ScZrRuRh (P4mm)

The starting structure is a calculated one from the Alexandria database (agm005182273).

How was it computed?
r2SCAN: meta-GGA DFT (our DFT code), gave the structure
PBEsol: plane-wave DFT (our DFT code), relaxed for itself

Computing times, on virtual CPUs of a shared AMD EPYC server
Method | k-points | One run
r2SCAN (our DFT code) | 11×11×6 | 43 s on 1 CPU
PBEsol (our DFT code) | 11×11×6 | 21 s on 1 CPU
r2SCAN+rVV10 (our DFT code) | 11×11×6 | 31 s on 1 CPU
HSE06 (our DFT code) | 9×9×5 | 67 s on 2 CPUs
HSE12 (our DFT code) | 9×9×5 | 92 s on 2 CPUs
RPA@r2SCAN (VASP) | n/a | not given
One run is the wall time to compute the 4-atom cell from scratch, at fixed geometry with those k-points, plus any analysis of its bands, orbitals and charges, which differs between methods. The RPA's time for a cell covers about twenty starts of its program, on the primitive cell and several k-meshes, which count as one run.

The plasma energy is the unscreened one, from the bands' slopes on the Fermi surface, which was sampled on a fine grid of its own, and not on the k-mesh. It is not the plasmon's energy, which is shifted by transitions between bands. Among metals that have been measured, Drude fits to optical data mostly come within 10% of such values for simple and noble metals. They are up to about 40% lower for transition metals and their compounds, and lower still for strongly correlated ones. The mean over directions is a root mean square. The resistivity is only the part that phonons cause in a perfect, ordered crystal, by the Boltzmann equation with harmonic phonons and no thermal expansion. In tests, half of 74 compounds measured 1.1 to 2 times r2SCAN's value, or 1.2 to 2.1 times PBEsol's, in part from their defects. A quarter measured more, carbides often several times as much, and a few about a third less than was computed. The mean over directions is the inverse of the mean conductivity, and is near a polycrystal's value.

What does the calculation predict?
Property | Method and value
Formation energy (eV/atom) | r2SCAN gives −0.882, PBEsol gives −0.793
Volume per atom (Å³) | r2SCAN gives 17.00, PBEsol gives 16.57
Resistivity from phonons at 300 K (mean over directions), in μΩ cm | r2SCAN gives 11.8, PBEsol gives 11.7
Drude plasma energy (mean over directions), in eV | r2SCAN gives 3.58, PBEsol gives 3.47

It has no band gap in r2SCAN. It has none in HSE06 or HSE12 either.

What is known of its stability?
At 0 K, r2SCAN finds no imaginary vibration in a supercell of 128 atoms. The RPA's numerical error is about 5 meV per atom in a crystal with a clear gap and 15 in one without, or at times three times that, so it doesn't resolve smaller differences. In RPA@r2SCAN (VASP), at the r2SCAN geometry, this crystal's formation energy from the elements is −0.839 eV/atom.

Where are the atoms?
The crystal is tetragonal (P4mm). Its primitive cell in fractional coordinates:
a, b, c = 3.248, 3.248, 6.447 Å; α, β, γ = 90°, 90°, 90°
Sc 0 0 0.0013
Zr 0 0 0.4937
Ru 0.5 0.5 0.2521
Rh 0.5 0.5 0.7475